Relaxed structures: V5GaAl2

Films of V5GaAl2 with (100) faces were cut to different thicknesses. Each has the bulk's composition, and bare surfaces. Indices refer to the conventional cell of the ordered crystal (I4/mmm). On the tetragonal axes of the simpler crystal in which V and Ga aren't told apart, (100) is of the type {110}. The in-plane lattice was held at the bulk's, and all atoms relaxed.

V5GaAl2 (I4/mmm), relaxed in PBEsol:
{"group": "I4/mmm", "cell": {"a": 3.659, "c": 16.196}, "sites": [["Al", "4e", 0, 0, 0.2491], ["Ga", "2b", 0, 0, 0.5], ["V", "2a", 0, 0, 0], ["V", "8g", 0, 0.5, 0.1247]]}

The (100) surface of V5GaAl2 (I4/mmm), 3.7 Å film, relaxed in r2SCAN:
16
Lattice="16.3251 0 0 0 3.6756 0 0 0 14.8297" pbc="T T F"
Ga 0 1.838 6.159
V 1.978 0 6.458
V 14.347 0 6.458
Al 4.195 1.838 6.481
Al 12.13 1.838 6.481
V 8.163 1.838 6.691
V 6.343 0 6.831
V 9.982 0 6.831
V 1.82 1.838 7.999
V 14.505 1.838 7.999
V 0 0 8.139
Al 3.968 0 8.349
Al 12.357 0 8.349
V 6.185 1.838 8.372
V 10.14 1.838 8.372
Ga 8.163 0 8.67

The (100) surface of V5GaAl2 (I4/mmm), 3.7 Å film, relaxed in PBEsol:
16
Lattice="16.1961 0 0 0 3.6593 0 0 0 14.8297" pbc="T T F"
Ga 0 1.83 6.138
V 1.964 0 6.46
V 14.232 0 6.46
Al 4.164 1.83 6.472
Al 12.032 1.83 6.472
V 8.098 1.83 6.716
V 6.299 0 6.84
V 9.897 0 6.84
V 1.799 1.83 7.99
V 14.397 1.83 7.99
V 0 0 8.114
Al 3.934 0 8.358
Al 12.262 0 8.358
V 6.134 1.83 8.37
V 10.062 1.83 8.37
Ga 8.098 0 8.691

The (100) surface of V5GaAl2 (I4/mmm), 5.5 Å film, relaxed in r2SCAN:
24
Lattice="16.3251 0 0 0 3.6756 0 0 0 16.6595" pbc="T T F"
Al 4.116 1.838 6.375
Al 12.209 1.838 6.375
Ga 0 1.838 6.467
V 8.163 1.838 6.533
V 1.922 0 6.69
V 6.227 0 6.653
V 10.098 0 6.653
V 14.403 0 6.69
V 0 0 8.33
Al 4.096 0 8.33
Ga 8.163 0 8.33
Al 12.229 0 8.33
V 2.069 1.838 8.33
V 6.147 1.838 8.33
V 10.178 1.838 8.33
V 14.256 1.838 8.33
V 1.922 0 9.97
V 6.227 0 10.006
V 10.098 0 10.006
V 14.403 0 9.97
V 8.163 1.838 10.126
Ga 0 1.838 10.192
Al 4.116 1.838 10.284
Al 12.209 1.838 10.284

The (100) surface of V5GaAl2 (I4/mmm), 5.5 Å film, relaxed in PBEsol:
24
Lattice="16.1961 0 0 0 3.6593 0 0 0 16.6595" pbc="T T F"
Al 4.077 1.83 6.371
Al 12.119 1.83 6.371
Ga 0 1.83 6.462
V 8.098 1.83 6.547
V 1.897 0 6.722
V 6.184 0 6.683
V 10.012 0 6.683
V 14.299 0 6.722
V 0 0 8.33
Al 4.064 0 8.33
Ga 8.098 0 8.33
Al 12.132 0 8.33
V 2.05 1.83 8.33
V 6.102 1.83 8.33
V 10.094 1.83 8.33
V 14.146 1.83 8.33
V 1.897 0 9.938
V 14.299 0 9.938
V 6.184 0 9.976
V 10.012 0 9.976
V 8.098 1.83 10.112
Ga 0 1.83 10.198
Al 4.077 1.83 10.288
Al 12.119 1.83 10.288

The (100) surface of V5GaAl2 (I4/mmm), 7.3 Å film, relaxed in r2SCAN:
32
Lattice="16.3251 0 0 0 3.6756 0 0 0 18.4892" pbc="T T F"
Al 4.158 1.838 6.347
Al 12.167 1.838 6.347
Ga 0 1.838 6.411
V 1.876 0 6.658
V 6.281 0 6.68
V 10.044 0 6.68
V 14.449 0 6.658
V 8.163 1.838 6.653
V 0 0 8.277
Al 4.092 0 8.257
Al 12.233 0 8.257
V 2.094 1.838 8.291
V 14.231 1.838 8.291
Ga 8.163 0 8.448
V 6.113 1.838 8.375
V 10.212 1.838 8.375
Ga 0 1.838 10.042
V 2.05 0 10.114
V 14.276 0 10.114
V 6.068 0 10.198
V 10.257 0 10.198
Al 4.071 1.838 10.232
V 8.163 1.838 10.212
Al 12.254 1.838 10.232
V 0 0 11.836
V 1.882 1.838 11.809
V 6.286 1.838 11.832
V 10.039 1.838 11.832
V 14.443 1.838 11.809
Al 4.004 0 12.142
Ga 8.163 0 12.078
Al 12.321 0 12.142

The (100) surface of V5GaAl2 (I4/mmm), 7.3 Å film, relaxed in PBEsol:
32
Lattice="16.1961 0 0 0 3.6593 0 0 0 18.4892" pbc="T T F"
Al 4.128 1.83 6.342
Al 12.068 1.83 6.342
Ga 0 1.83 6.418
V 1.866 0 6.678
V 6.241 0 6.699
V 9.956 0 6.699
V 14.331 0 6.678
V 8.098 1.83 6.674
V 0 0 8.279
Al 4.066 0 8.26
Al 12.13 0 8.26
V 2.072 1.83 8.299
V 14.124 1.83 8.299
V 6.076 1.83 8.386
V 10.12 1.83 8.386
Ga 8.098 0 8.462
Ga 0 1.83 10.028
V 2.022 0 10.103
V 14.174 0 10.103
V 6.026 0 10.19
V 10.17 0 10.19
Al 4.032 1.83 10.23
V 8.098 1.83 10.21
Al 12.164 1.83 10.23
V 0 0 11.815
V 1.858 1.83 11.79
V 6.232 1.83 11.811
V 9.964 1.83 11.811
V 14.339 1.83 11.79
Al 3.97 0 12.147
Ga 8.098 0 12.071
Al 12.226 0 12.147

The (100) surface of V5GaAl2 (I4/mmm), 9.1 Å film, relaxed in r2SCAN:
40
Lattice="16.3251 0 0 0 3.6756 0 0 0 20.319" pbc="T T F"
Al 4.116 1.838 6.334
Al 12.209 1.838 6.334
Ga 0 1.838 6.477
V 6.262 0 6.643
V 10.063 0 6.643
V 8.163 1.838 6.584
V 1.857 0 6.688
V 14.468 0 6.688
Al 4.08 0 8.236
Al 12.245 0 8.236
V 2.072 1.838 8.334
V 6.113 1.838 8.327
V 10.212 1.838 8.327
V 14.253 1.838 8.334
V 0 0 8.373
Ga 8.163 0 8.38
V 2.073 0 10.159
V 6.102 0 10.159
V 10.224 0 10.159
V 14.252 0 10.159
Ga 0 1.838 10.159
Al 4.105 1.838 10.159
V 8.163 1.838 10.159
Al 12.221 1.838 10.159
V 0 0 11.946
Ga 8.163 0 11.939
V 2.072 1.838 11.985
V 6.113 1.838 11.992
V 10.212 1.838 11.992
V 14.253 1.838 11.985
Al 4.08 0 12.083
Al 12.245 0 12.083
V 1.857 0 13.631
V 14.468 0 13.631
V 6.262 0 13.676
V 10.063 0 13.676
V 8.163 1.838 13.735
Ga 0 1.838 13.842
Al 4.116 1.838 13.985
Al 12.209 1.838 13.985

The (100) surface of V5GaAl2 (I4/mmm), 9.1 Å film, relaxed in PBEsol:
40
Lattice="16.1961 0 0 0 3.6593 0 0 0 20.319" pbc="T T F"
Al 4.084 1.83 6.337
Al 12.112 1.83 6.337
Ga 0 1.83 6.485
V 8.098 1.83 6.624
V 1.841 0 6.714
V 6.221 0 6.677
V 9.975 0 6.677
V 14.355 0 6.714
Al 4.047 0 8.245
Al 12.15 0 8.245
V 2.047 1.83 8.344
V 6.07 1.83 8.347
V 10.126 1.83 8.347
V 14.149 1.83 8.344
V 0 0 8.382
Ga 8.098 0 8.406
V 2.044 0 10.159
V 6.052 0 10.159
V 10.144 0 10.159
V 14.152 0 10.159
Ga 0 1.83 10.159
Al 4.057 1.83 10.159
V 8.098 1.83 10.159
Al 12.139 1.83 10.159
V 0 0 11.937
Ga 8.098 0 11.913
V 2.047 1.83 11.975
V 6.07 1.83 11.972
V 10.126 1.83 11.972
V 14.149 1.83 11.975
Al 4.047 0 12.074
Al 12.15 0 12.074
V 1.841 0 13.605
V 6.221 0 13.642
V 9.975 0 13.642
V 14.355 0 13.605
V 8.098 1.83 13.695
Ga 0 1.83 13.834
Al 4.084 1.83 13.982
Al 12.112 1.83 13.982
